Relaxed structures: AlN

Biaxial strain was applied to AlN in the (10-10) plane. Positive strain is tensile. The atoms and the rest of the lattice relaxed, so that the only stress is the imposed one.

AlN (P63mc), relaxed in LDA (Quantum ESPRESSO):
{"group": "P6_3mc", "cell": {"a": 3.082, "c": 4.933}, "sites": [["Al", "2b", "1/3", "2/3", 0.999], ["N", "2b", "1/3", "2/3", 0.381]]}

AlN (P63mc), -0.8% biaxial strain in the (10-10) plane, relaxed in LDA (Quantum ESPRESSO):
{"group": "Cmc2_1", "cell": {"a": 3.057, "b": 5.366, "c": 4.894}, "sites": [["Al", "4a", 0, 0.3338, 0.0017], ["N", "4a", 0, 0.3346, 0.6183]]}

AlN (P63mc), +0.8% biaxial strain in the (10-10) plane, relaxed in LDA (Quantum ESPRESSO):
{"group": "Cmc2_1", "cell": {"a": 3.107, "b": 5.311, "c": 4.972}, "sites": [["Al", "4a", 0, 0.3329, 0.0003], ["N", "4a", 0, 0.3321, 0.6197]]}

AlN (P63mc), +1.6% biaxial strain in the (10-10) plane, relaxed in LDA (Quantum ESPRESSO):
{"group": "Cmc2_1", "cell": {"a": 3.131, "b": 5.286, "c": 5.012}, "sites": [["Al", "4a", 0, 0.3326, 0.5002], ["N", "4a", 0, 0.3308, 0.8798]]}

AlN (P63mc), +1.6% biaxial strain in the (10-10) plane, other dimensions held, relaxed in LDA (Quantum ESPRESSO):
{"group": "Cmc2_1", "cell": {"a": 3.131, "b": 5.338, "c": 5.012}, "sites": [["Al", "4a", 0, 0.3329, 0.4998], ["N", "4a", 0, 0.3318, 0.8802]]}
